Relaxed structures: SiGe

One point defect at a time was put into SiGe: Ge vacancy (site 1 of 4); Ge interstitial. The perfect cell has 32 atoms. Its lattice was held, and the atoms relaxed.

SiGe (R3m), relaxed in PBEsol (GPAW):
{"group": "R3m", "cell": {"a": 3.931, "c": 38.485}, "sites": [["Ge", "3a", 0, 0, 0.2499], ["Ge", "3a", 0, 0, 0.3139], ["Ge", "3a", 0, 0, 0.5002], ["Ge", "3a", 0, 0, 0.8111], ["Si", "3a", 0, 0, 0.0013], ["Si", "3a", 0, 0, 0.0625], ["Si", "3a", 0, 0, 0.5625], ["Si", "3a", 0, 0, 0.7486]]}

A neutral Ge vacancy (site 1 of 4) in SiGe (R3m), 32-atom cell, relaxed in PBEsol (GPAW):
{"group": "R3m", "cell": {"a": 7.861, "c": 38.485}, "sites": [["Ge", "3a", 0, 0, 0.1889], ["Ge", "3a", 0, 0, 0.4993], ["Ge", "3a", 0, 0, 0.7393], ["Ge", "9b", 0.0018, 0.5009, 0.7497], ["Ge", "9b", 0.0034, 0.5017, 0.4984], ["Ge", "9b", 0.1668, 0.3335, 0.5227], ["Ge", "9b", 0.1687, 0.3373, 0.019], ["Si", "3a", 0, 0, 0.2536], ["Si", "3a", 0, 0, 0.4369], ["Si", "3a", 0, 0, 0.9384], ["Si", "3a", 0, 0, 0.9998], ["Si", "9b", 0.0006, 0.5003, 0.2523], ["Si", "9b", 0.0096, 0.5048, 0.4349], ["Si", "9b", 0.1686, 0.3372, 0.2734], ["Si", "9b", 0.1802, 0.3605, 0.3355]]}

A neutral Ge interstitial in SiGe (R3m), 32-atom cell, relaxed in PBEsol (GPAW):
{"group": "R3m", "cell": {"a": 7.861, "c": 38.485}, "sites": [["Ge", "3a", 0, 0, 0.065], ["Ge", "3a", 0, 0, 0.1859], ["Ge", "3a", 0, 0, 0.25], ["Ge", "3a", 0, 0, 0.6895], ["Ge", "3a", 0, 0, 0.9968], ["Ge", "9b", 0.0021, 0.5011, 0.2494], ["Ge", "9b", 0.1671, 0.3342, 0.5188], ["Ge", "9b", 0.1691, 0.3382, 0.3325], ["Ge", "9b", 0.1703, 0.3405, 0.022], ["Si", "3a", 0, 0, 0.4406], ["Si", "3a", 0, 0, 0.5004], ["Si", "3a", 0, 0, 0.7519], ["Si", "3a", 0, 0, 0.9345], ["Si", "9b", 0.0038, 0.5019, 0.4379], ["Si", "9b", 0.1668, 0.3336, 0.2703], ["Si", "9b", 0.1671, 0.3342, 0.832], ["Si", "9b", 0.1738, 0.3475, 0.0865]]}
